Relaxed structures: SrSnO3

A uniaxial stress strained SrSnO3 along [100]. Positive strain is tensile. Indices refer to the conventional cell of the ordered crystal (Imma). The atoms and the rest of the lattice relaxed, so that the only stress is the imposed one.

SrSnO3 (Imma), +0.8% uniaxial strain along [100], relaxed in PBE (VASP):
{"group": "Imma", "cell": {"a": 5.839, "b": 8.147, "c": 5.826}, "sites": [["O", "4e", 0, 0.25, 0.58], ["O", "8g", 0.25, 0.0446, 0.25], ["Sn", "4b", 0, 0, 0.5], ["Sr", "4e", 0, 0.25, 0.0103]]}

SrSnO3 (Imma), +1.6% uniaxial strain along [100], relaxed in PBE (VASP):
{"group": "Imma", "cell": {"a": 5.885, "b": 8.134, "c": 5.815}, "sites": [["O", "4e", 0, 0.25, 0.5801], ["O", "8g", 0.25, 0.0445, 0.25], ["Sn", "4b", 0, 0, 0.5], ["Sr", "4e", 0, 0.25, 0.0108]]}

SrSnO3 (Imma), +2.4% uniaxial strain along [100], relaxed in PBE (VASP):
{"group": "Imma", "cell": {"a": 5.931, "b": 8.122, "c": 5.804}, "sites": [["O", "4e", 0, 0.25, 0.4198], ["O", "8g", 0.25, 0.0443, 0.75], ["Sn", "4b", 0, 0, 0.5], ["Sr", "4e", 0, 0.25, 0.9886]]}

SrSnO3 (Imma), +2.4% uniaxial strain along [100], other dimensions held, relaxed in PBE (VASP):
{"group": "Imma", "cell": {"a": 5.931, "b": 8.16, "c": 5.837}, "sites": [["O", "4e", 0, 0.25, 0.5801], ["O", "8g", 0.25, 0.0444, 0.25], ["Sn", "4b", 0, 0, 0.5], ["Sr", "4e", 0, 0.25, 0.0113]]}
